Relaxed structures: Nb4VRh5

In Nb4VRh5, every Rh atom was replaced by Co, Cu or Ru. Each began in the structure of Nb4VRh5, and the atoms and the lattice relaxed within its symmetry.

Nb4VRh5 (P4/mmm), relaxed in GAM (VASP):
{"group": "P4/mmm", "cell": {"a": 2.857, "c": 19.064}, "sites": [["Nb", "2g", 0, 0, 0.1936], ["Nb", "2g", 0, 0, 0.3978], ["Rh", "1d", 0.5, 0.5, 0.5], ["Rh", "2h", 0.5, 0.5, 0.0885], ["Rh", "2h", 0.5, 0.5, 0.2957], ["V", "1a", 0, 0, 0]]}

Nb4VCo5 (P4/mmm), relaxed in GAM (VASP):
{"group": "P4/mmm", "cell": {"a": 2.817, "c": 17.242}, "sites": [["Co", "1d", 0.5, 0.5, 0.5], ["Co", "2h", 0.5, 0.5, 0.0797], ["Co", "2h", 0.5, 0.5, 0.2939], ["Nb", "2g", 0, 0, 0.1897], ["Nb", "2g", 0, 0, 0.3965], ["V", "1a", 0, 0, 0]]}

Nb4VCu5 (P4/mmm), relaxed in PBEsol (VASP):
{"group": "P4/mmm", "cell": {"a": 2.703, "c": 19.208}, "sites": [["Cu", "1d", 0.5, 0.5, 0.5], ["Cu", "2h", 0.5, 0.5, 0.0908], ["Cu", "2h", 0.5, 0.5, 0.2957], ["Nb", "2g", 0, 0, 0.1936], ["Nb", "2g", 0, 0, 0.3979], ["V", "1a", 0, 0, 0]]}

Nb4VCu5 (P4/mmm), relaxed in GAM (VASP):
{"group": "P4/mmm", "cell": {"a": 2.773, "c": 19.378}, "sites": [["Cu", "1d", 0.5, 0.5, 0.5], ["Cu", "2h", 0.5, 0.5, 0.0916], ["Cu", "2h", 0.5, 0.5, 0.296], ["Nb", "2g", 0, 0, 0.194], ["Nb", "2g", 0, 0, 0.398], ["V", "1a", 0, 0, 0]]}

Nb4VRu5 (P4/mmm), unstable to distortion according to a learned potential, relaxed in PBEsol (VASP):
{"group": "P4/mmm", "cell": {"a": 2.992, "c": 16.775}, "sites": [["Nb", "2g", 0, 0, 0.1934], ["Nb", "2g", 0, 0, 0.3983], ["Ru", "1d", 0.5, 0.5, 0.5], ["Ru", "2h", 0.5, 0.5, 0.0846], ["Ru", "2h", 0.5, 0.5, 0.301], ["V", "1a", 0, 0, 0]]}

Nb4VRu5 (P4/mmm), unstable to distortion according to a learned potential, relaxed in GAM (VASP):
{"group": "P4/mmm", "cell": {"a": 3.047, "c": 16.691}, "sites": [["Nb", "2g", 0, 0, 0.1936], ["Nb", "2g", 0, 0, 0.3983], ["Ru", "1d", 0.5, 0.5, 0.5], ["Ru", "2h", 0.5, 0.5, 0.0862], ["Ru", "2h", 0.5, 0.5, 0.2991], ["V", "1a", 0, 0, 0]]}

Nb4VCo5 (P4/mmm), held on the lattice of Nb4VRh5, relaxed in r2SCAN (VASP):
{"group": "P4/mmm", "cell": {"a": 2.831, "c": 18.972}, "sites": [["Co", "1d", 0.5, 0.5, 0.5], ["Co", "2h", 0.5, 0.5, 0.0755], ["Co", "2h", 0.5, 0.5, 0.2931], ["Nb", "2g", 0, 0, 0.1928], ["Nb", "2g", 0, 0, 0.3969], ["V", "1a", 0, 0, 0]]}

Nb4VCo5 (P4/mmm), held on the lattice of Nb4VRh5, relaxed in PBEsol (VASP):
{"group": "P4/mmm", "cell": {"a": 2.808, "c": 18.882}, "sites": [["Co", "1d", 0.5, 0.5, 0.5], ["Co", "2h", 0.5, 0.5, 0.0788], ["Co", "2h", 0.5, 0.5, 0.2935], ["Nb", "2g", 0, 0, 0.193], ["Nb", "2g", 0, 0, 0.3969], ["V", "1a", 0, 0, 0]]}

Nb4VCo5 (P4/mmm), held on the lattice of Nb4VRh5, relaxed in GAM (VASP):
{"group": "P4/mmm", "cell": {"a": 2.857, "c": 19.065}, "sites": [["Co", "1d", 0.5, 0.5, 0.5], ["Co", "2h", 0.5, 0.5, 0.0828], ["Co", "2h", 0.5, 0.5, 0.2941], ["Nb", "2g", 0, 0, 0.1919], ["Nb", "2g", 0, 0, 0.3968], ["V", "1a", 0, 0, 0]]}
